Relaxed structures: BaTiAs2O8

In BaTiAs2O8, every Ti atom was replaced by Ge or Hf. Each began in the structure of BaTiAs2O8, and the atoms and the lattice relaxed within its symmetry.

BaTiAs2O8 (C2/m), relaxed in r2SCAN+D3(BJ)-ATM:
{"group": "C2/m", "cell": {"a": 8.304, "b": 5.439, "c": 7.783, "beta": 94.77}, "sites": [["As", "4i", 0.1277, 0.5, 0.2946], ["Ba", "2a", 0, 0, 0], ["O", "4i", 0.1871, 0.5, 0.0964], ["O", "4i", 0.2283, 0, 0.5404], ["O", "8j", 0.0101, 0.2477, 0.3165], ["Ti", "2c", 0, 0, 0.5]]}

BaHfAs2O8 (C2/m), held on the lattice of BaTiAs2O8, relaxed in r2SCAN:
{"group": "C2/m", "cell": {"a": 8.373, "b": 5.444, "c": 7.82, "beta": 94.44}, "sites": [["As", "4i", 0.1255, 0.5, 0.2811], ["Ba", "2a", 0, 0, 0], ["Hf", "2c", 0, 0, 0.5], ["O", "4i", 0.1893, 0.5, 0.0863], ["O", "4i", 0.2414, 0, 0.5479], ["O", "8j", 0.0077, 0.251, 0.3027]]}

BaHfAs2O8 (C2/m), held on the lattice of BaTiAs2O8, relaxed in PBEsol:
{"group": "C2/m", "cell": {"a": 8.38, "b": 5.444, "c": 7.757, "beta": 94.12}, "sites": [["As", "4i", 0.1269, 0.5, 0.2792], ["Ba", "2a", 0, 0, 0], ["Hf", "2c", 0, 0, 0.5], ["O", "4i", 0.1915, 0.5, 0.0818], ["O", "4i", 0.2408, 0, 0.5469], ["O", "8j", 0.0079, 0.2498, 0.3009]]}
